Relaxed structures: WMo3N4

A uniaxial stress strained WMo3N4 along [0001]. Positive strain is tensile. The atoms and the rest of the lattice relaxed, so that the only stress is the imposed one.

WMo3N4 (P-6m2), -1.5% uniaxial strain along [0001], relaxed in PBEsol (VASP):
{"group": "P-6m2", "cell": {"a": 2.847, "c": 11.181}, "sites": [["Mo", "1b", 0, 0, 0.5], ["Mo", "2g", 0, 0, 0.252], ["N", "2h", "1/3", "2/3", 0.1198], ["N", "2i", "2/3", "1/3", 0.3787], ["W", "1a", 0, 0, 0]]}

WMo3N4 (P-6m2), -3% uniaxial strain along [0001], relaxed in PBEsol (VASP):
{"group": "P-6m2", "cell": {"a": 2.86, "c": 11.011}, "sites": [["Mo", "1b", 0, 0, 0.5], ["Mo", "2g", 0, 0, 0.2519], ["N", "2h", "1/3", "2/3", 0.1202], ["N", "2i", "2/3", "1/3", 0.3786], ["W", "1a", 0, 0, 0]]}

WMo3N4 (P-6m2), -4.5% uniaxial strain along [0001], relaxed in PBEsol (VASP):
{"group": "P-6m2", "cell": {"a": 2.874, "c": 10.841}, "sites": [["Mo", "1b", 0, 0, 0.5], ["Mo", "2g", 0, 0, 0.2519], ["N", "2h", "1/3", "2/3", 0.1206], ["N", "2i", "2/3", "1/3", 0.3783], ["W", "1a", 0, 0, 0]]}

WMo3N4 (P-6m2), -4.5% uniaxial strain along [0001], other dimensions held, relaxed in PBEsol (VASP):
{"group": "P-6m2", "cell": {"a": 2.837, "c": 10.841}, "sites": [["Mo", "1b", 0, 0, 0.5], ["Mo", "2g", 0, 0, 0.2518], ["N", "2h", "1/3", "2/3", 0.1209], ["N", "2i", "2/3", "1/3", 0.3785], ["W", "1a", 0, 0, 0]]}
